CsCrBr3 (C2/m)

CsCrBr3 was derived from CsCrCl3 (C2/m) by replacing Cl by Br.

Structure relaxed by PBEsol in the program VASP. Also run on that structure: r2SCAN (GPAW). Relaxed separately: the machine-learned potential MACE-MPA-0.

Computing times, on virtual CPUs of a shared server
Method | k-points | One run
PBEsol (VASP) | 5×5×6 | not given
r2SCAN (GPAW) | 5×5×6 | 14 min on 8 CPUs
MACE-MPA-0 | n/a | under 1 s on 1 CPU
One run is the wall time to compute the 10-atom cell from scratch, at fixed geometry with those k-points, plus any analysis of its bands, orbitals and charges, which differs between methods.

The formation energy's elemental references include the Br2 molecule. The spins were started parallel, and another order may lie lower.

Property | PBEsol | MACE-MPA-0 | r2SCAN
Band gap (eV) | 0.00 | n/a | 0.37
Formation energy (eV/atom) | −1.231 | −1.295 | n/a
Spin moment per atom (μB) | 0.80 | n/a | 0.80
Volume per atom (Å³) | 30.56 | 35.29 | n/a

It has no band gap in PBEsol. Local-orbital PBE in the program CP2K has no result, as it didn't converge within the allowed steps.

At 0 K, MACE-MPA-0 finds it unstable, with imaginary vibration at the zone centre (down to 37i cm⁻¹).

data_CsCrBr3
_symmetry_space_group_name_H-M 'C2/m'
_symmetry_Int_Tables_number 12
_cell_length_a 12.964
_cell_length_b 7.456
_cell_length_c 6.324
_cell_angle_alpha 90
_cell_angle_beta 90.8
_cell_angle_gamma 90
loop_
_atom_site_label
_atom_site_fract_x
_atom_site_fract_y
_atom_site_fract_z
Br1 0.1628 0 0.7336
Br2 0.08 0.2415 0.2424
Cr1 0 0 0
Cr2 0 0 0.5
Cs1 0.3327 0 0.2496